Tetragonal Mn2GeTe4 from first principles

Mn2GeTe4 was built from Mn2GeSe4 (I-42m) by replacing Se by Te.

We optimised the atoms and lattice with plane-wave PBEsol in our DFT code, keeping the symmetry. We then ran G0W0@r2SCAN (VASP) on the result. For comparison we relaxed it with the machine-learned potential SevenNet-l3i5.

Computing times, on virtual CPUs of a shared AMD EPYC server
Method | k-points | One run
PBEsol (our DFT code) | 7×7×7 | 2.3 min on 1 CPU
r2SCAN (our DFT code) | 7×7×7 | 1.9 min on 2 CPUs
TASK (GPAW) | 7×7×7 | not given
G0W0@r2SCAN (VASP) | 4×4×4 | not given
SevenNet-l3i5 | n/a | under 1 s on 1 CPU
PBEsol+DMFT (w2dynamics) | 6×6×6 | not given
One run is the wall time to compute the 7-atom cell from scratch, at fixed geometry with those k-points, plus any analysis of its bands, orbitals and charges, which differs between methods. DMFT's k-points and times are for primitive cells, which can have fewer atoms, and one run covers its bands and all the iterations of its loop.

The G0W0@r2SCAN gap is rough, as its basis and k-mesh aren't fully converged. Spin-orbit coupling is left out of the properties listed below, though the crystal holds Te. The formation energy's elemental references include antiferromagnetic fcc Mn. Bulk Mn2GeTe4 was computed with one antiparallel order, which can lower its symmetry. At its relaxed geometry under PBEsol, the parallel order ends about 150 meV per magnetic atom higher, and no other order was tried.

{"space_group": "I-42m (No. 121)", "abc_angstrom": [5.884, 5.884, 11.974], "angles": [90, 90, 90], "sites": [["Mn", "4d", 0, 0.5, 0.25], ["Ge", "2a", 0, 0, 0], ["Te", "8i", 0.2324, 0.2324, 0.3832]]}

At 0 K, PBEsol finds no imaginary vibration at the zone centre. In PBEsol it is unstable against its elements.

Property | PBEsol | G0W0@r2SCAN | SevenNet-l3i5
Band gap (eV) | 0.17 | 0.83 | n/a
Formation energy (eV/atom) | 0.032 | n/a | −0.079
Volume per atom (Å³) | 29.61 | n/a | 33.48
Bulk modulus (GPa) | 25 | n/a | 20

r2SCAN in our DFT code disagrees on the formation energy, giving −0.354 eV/atom. The hybrid HSE06 in the program VASP has no result, as it relaxes the parent to another structure. The hybrid SCAN0 in the program VASP has no result, as it relaxes the parent to another structure. Dynamical mean-field theory (PBEsol+DMFT in w2dynamics; U = 6 eV and J = 0.76 eV on Mn d; a static U of 2 eV on Te p) describes the paramagnet at 600 K. Such results depend on U and J, and some true Mott insulators stay metals. The paramagnet is a bad metal, in which d electrons of Mn scatter too strongly to form quasiparticles, so it has no mass enhancement. It has unscreened d moments of up to 4.7 μB.